Relaxed structures: Ba3Ti2PbO9

One point defect at a time was put into Ba3Ti2PbO9: Ba vacancy (site 2 of 2); O interstitial; Pb interstitial. The perfect cell has 30 atoms. Its lattice was held, and the atoms relaxed.

Ba3Ti2PbO9 (Amm2), relaxed in r2SCAN:
{"group": "Amm2", "cell": {"a": 12.086, "b": 5.895, "c": 5.956}, "sites": [["Ba", "2a", 0, 0, 0.0123], ["Ba", "4c", 0.3237, 0, 0.0044], ["O", "2a", 0, 0, 0.4781], ["O", "4c", 0.3185, 0, 0.4781], ["O", "4e", 0.5, 0.2494, 0.7433], ["O", "8f", 0.1609, 0.2366, 0.7293], ["Pb", "2b", 0.5, 0, 0.4939], ["Ti", "4c", 0.1602, 0, 0.5302]]}

Ba3Ti2PbO9 (Amm2), relaxed in r2SCAN+rVV10:
{"group": "Amm2", "cell": {"a": 12.072, "b": 5.86, "c": 5.913}, "sites": [["Ba", "2a", 0, 0, 0.0103], ["Ba", "4c", 0.3237, 0, 0.0029], ["O", "2a", 0, 0, 0.4792], ["O", "4c", 0.3186, 0, 0.4795], ["O", "4e", 0.5, 0.2491, 0.7436], ["O", "8f", 0.161, 0.2382, 0.7305], ["Pb", "2b", 0.5, 0, 0.4937], ["Ti", "4c", 0.1603, 0, 0.5279]]}

A neutral Ba vacancy (site 2 of 2) in Ba3Ti2PbO9 (Amm2), 30-atom cell, spin-polarized, relaxed in r2SCAN:
{"group": "Imm2", "cell": {"a": 5.895, "b": 24.172, "c": 5.956}, "sites": [["Ba", "2a", 0, 0, 0.009], ["Ba", "4d", 0, 0.1629, 0.0039], ["Ba", "4d", 0, 0.3432, 0.0044], ["O", "2a", 0, 0, 0.4812], ["O", "2b", 0, 0.5, 0.4815], ["O", "4d", 0, 0.1592, 0.4831], ["O", "4d", 0, 0.341, 0.4738], ["O", "8e", 0.2312, 0.0808, 0.7339], ["O", "8e", 0.2411, 0.4178, 0.7227], ["O", "8e", 0.2492, 0.251, 0.7436], ["Pb", "4d", 0, 0.2501, 0.4939], ["Ti", "4d", 0, 0.0796, 0.531], ["Ti", "4d", 0, 0.4209, 0.5305]]}

A neutral Ba vacancy (site 2 of 2) in Ba3Ti2PbO9 (Amm2), 30-atom cell, spin-polarized, relaxed in PBEsol:
{"group": "Imm2", "cell": {"a": 5.856, "b": 24.067, "c": 5.917}, "sites": [["Ba", "2b", 0, 0.5, 0.012], ["Ba", "4d", 0, 0.1562, 0.0043], ["Ba", "4d", 0, 0.3378, 0.0038], ["O", "2a", 0, 0, 0.4814], ["O", "2b", 0, 0.5, 0.4813], ["O", "4d", 0, 0.1587, 0.4694], ["O", "4d", 0, 0.3412, 0.4833], ["O", "8e", 0.2324, 0.4191, 0.7365], ["O", "8e", 0.2426, 0.0825, 0.7238], ["O", "8e", 0.2491, 0.2481, 0.7431], ["Pb", "4d", 0, 0.2499, 0.4932], ["Ti", "4d", 0, 0.0785, 0.5288], ["Ti", "4d", 0, 0.4213, 0.5299]]}

A neutral Ba vacancy (site 2 of 2) in Ba3Ti2PbO9 (Amm2), 30-atom cell, spin-polarized, relaxed in r2SCAN+rVV10:
{"group": "Imm2", "cell": {"a": 5.86, "b": 24.144, "c": 5.913}, "sites": [["Ba", "2b", 0, 0.5, 0.0065], ["Ba", "4d", 0, 0.1572, 0.0034], ["Ba", "4d", 0, 0.3373, 0.0024], ["O", "2a", 0, 0, 0.4808], ["O", "2b", 0, 0.5, 0.4824], ["O", "4d", 0, 0.1589, 0.4759], ["O", "4d", 0, 0.3405, 0.4835], ["O", "8e", 0.2324, 0.4191, 0.7342], ["O", "8e", 0.2432, 0.082, 0.725], ["O", "8e", 0.2492, 0.2492, 0.7437], ["Pb", "4d", 0, 0.2497, 0.4938], ["Ti", "4d", 0, 0.0784, 0.5301], ["Ti", "4d", 0, 0.4203, 0.5271]]}

A neutral O interstitial in Ba3Ti2PbO9 (Amm2), 30-atom cell, relaxed in r2SCAN:
{"group": "Imm2", "cell": {"a": 5.895, "b": 24.172, "c": 5.956}, "sites": [["Ba", "4d", 0, 0.0924, 0.0251], ["Ba", "4d", 0, 0.2497, 0.021], ["Ba", "4d", 0, 0.4055, 0.0038], ["O", "2a", 0, 0, 0.8384], ["O", "4c", 0.1336, 0.5, 0.1817], ["O", "4c", 0.2377, 0, 0.2445], ["O", "4d", 0, 0.093, 0.4868], ["O", "4d", 0, 0.2499, 0.4851], ["O", "4d", 0, 0.4099, 0.4924], ["O", "8e", 0.2339, 0.3284, 0.7383], ["O", "8e", 0.238, 0.1708, 0.7415], ["Pb", "2a", 0, 0, 0.5038], ["Pb", "2b", 0, 0.5, 0.5195], ["Ti", "4d", 0, 0.1703, 0.5428], ["Ti", "4d", 0, 0.3288, 0.5358]]}

A neutral O interstitial in Ba3Ti2PbO9 (Amm2), 30-atom cell, relaxed in PBEsol:
{"group": "Imm2", "cell": {"a": 5.856, "b": 24.067, "c": 5.917}, "sites": [["Ba", "4d", 0, 0.0929, 0.0263], ["Ba", "4d", 0, 0.2497, 0.0219], ["Ba", "4d", 0, 0.405, 0.0048], ["O", "2a", 0, 0, 0.8426], ["O", "4c", 0.1369, 0.5, 0.1786], ["O", "4c", 0.2359, 0, 0.2412], ["O", "4d", 0, 0.093, 0.4863], ["O", "4d", 0, 0.2499, 0.4847], ["O", "4d", 0, 0.4093, 0.4904], ["O", "8e", 0.2354, 0.3283, 0.7404], ["O", "8e", 0.2393, 0.171, 0.7429], ["Pb", "2a", 0, 0, 0.5042], ["Pb", "2b", 0, 0.5, 0.5168], ["Ti", "4d", 0, 0.1705, 0.5418], ["Ti", "4d", 0, 0.3288, 0.5351]]}

A neutral O interstitial in Ba3Ti2PbO9 (Amm2), 30-atom cell, relaxed in r2SCAN+rVV10:
{"group": "Imm2", "cell": {"a": 5.86, "b": 24.144, "c": 5.913}, "sites": [["Ba", "4d", 0, 0.0926, 0.0239], ["Ba", "4d", 0, 0.2497, 0.0191], ["Ba", "4d", 0, 0.4055, 0.0024], ["O", "2a", 0, 0, 0.8418], ["O", "4c", 0.1347, 0.5, 0.1805], ["O", "4c", 0.2378, 0, 0.2448], ["O", "4d", 0, 0.0927, 0.4889], ["O", "4d", 0, 0.25, 0.4863], ["O", "4d", 0, 0.4099, 0.4924], ["O", "8e", 0.2355, 0.3285, 0.7398], ["O", "8e", 0.2394, 0.1709, 0.7425], ["Pb", "2a", 0, 0, 0.5051], ["Pb", "2b", 0, 0.5, 0.5189], ["Ti", "4d", 0, 0.1703, 0.5403], ["Ti", "4d", 0, 0.3289, 0.5336]]}

A neutral Pb interstitial in Ba3Ti2PbO9 (Amm2), 30-atom cell, spin-polarized, relaxed in r2SCAN:
{"group": "Imm2", "cell": {"a": 5.895, "b": 24.172, "c": 5.956}, "sites": [["Ba", "4d", 0, 0.1175, 0.0357], ["Ba", "4d", 0, 0.2546, 0.0224], ["Ba", "4d", 0, 0.4103, 0.9985], ["O", "4c", 0.2131, 0.5, 0.1765], ["O", "4c", 0.2217, 0.5, 0.7429], ["O", "4d", 0, 0.0964, 0.4778], ["O", "4d", 0, 0.2494, 0.4769], ["O", "4d", 0, 0.4035, 0.4825], ["O", "8e", 0.2281, 0.3244, 0.7494], ["O", "8e", 0.2365, 0.1735, 0.7451], ["Pb", "2a", 0, 0, 0.4534], ["Pb", "2a", 0, 0, 0.932], ["Pb", "2b", 0, 0.5, 0.4707], ["Ti", "4d", 0, 0.1725, 0.5433], ["Ti", "4d", 0, 0.3271, 0.5362]]}

A neutral Pb interstitial in Ba3Ti2PbO9 (Amm2), 30-atom cell, spin-polarized, relaxed in PBEsol:
{"group": "Imm2", "cell": {"a": 5.856, "b": 24.067, "c": 5.917}, "sites": [["Ba", "4d", 0, 0.1165, 0.0423], ["Ba", "4d", 0, 0.2546, 0.0248], ["Ba", "4d", 0, 0.4098, 0.9977], ["O", "4c", 0.2114, 0.5, 0.1677], ["O", "4c", 0.2218, 0.5, 0.735], ["O", "4d", 0, 0.0969, 0.4803], ["O", "4d", 0, 0.2493, 0.4779], ["O", "4d", 0, 0.403, 0.4801], ["O", "8e", 0.2302, 0.3246, 0.7521], ["O", "8e", 0.2373, 0.1736, 0.7518], ["Pb", "2a", 0, 0, 0.4448], ["Pb", "2a", 0, 0, 0.9201], ["Pb", "2b", 0, 0.5, 0.4637], ["Ti", "4d", 0, 0.1727, 0.547], ["Ti", "4d", 0, 0.3271, 0.5349]]}

A neutral Pb interstitial in Ba3Ti2PbO9 (Amm2), 30-atom cell, spin-polarized, relaxed in r2SCAN+rVV10:
{"group": "Imm2", "cell": {"a": 5.86, "b": 24.144, "c": 5.913}, "sites": [["Ba", "4d", 0, 0.1172, 0.0331], ["Ba", "4d", 0, 0.2543, 0.0204], ["Ba", "4d", 0, 0.4102, 0.9975], ["O", "4c", 0.2125, 0.5, 0.1768], ["O", "4c", 0.2195, 0.5, 0.7452], ["O", "4d", 0, 0.0961, 0.4799], ["O", "4d", 0, 0.2495, 0.4782], ["O", "4d", 0, 0.4037, 0.4827], ["O", "8e", 0.2297, 0.3246, 0.7505], ["O", "8e", 0.2382, 0.1736, 0.7455], ["Pb", "2a", 0, 0, 0.4541], ["Pb", "2a", 0, 0, 0.9343], ["Pb", "2b", 0, 0.5, 0.4705], ["Ti", "4d", 0, 0.1724, 0.5406], ["Ti", "4d", 0, 0.3272, 0.5338]]}
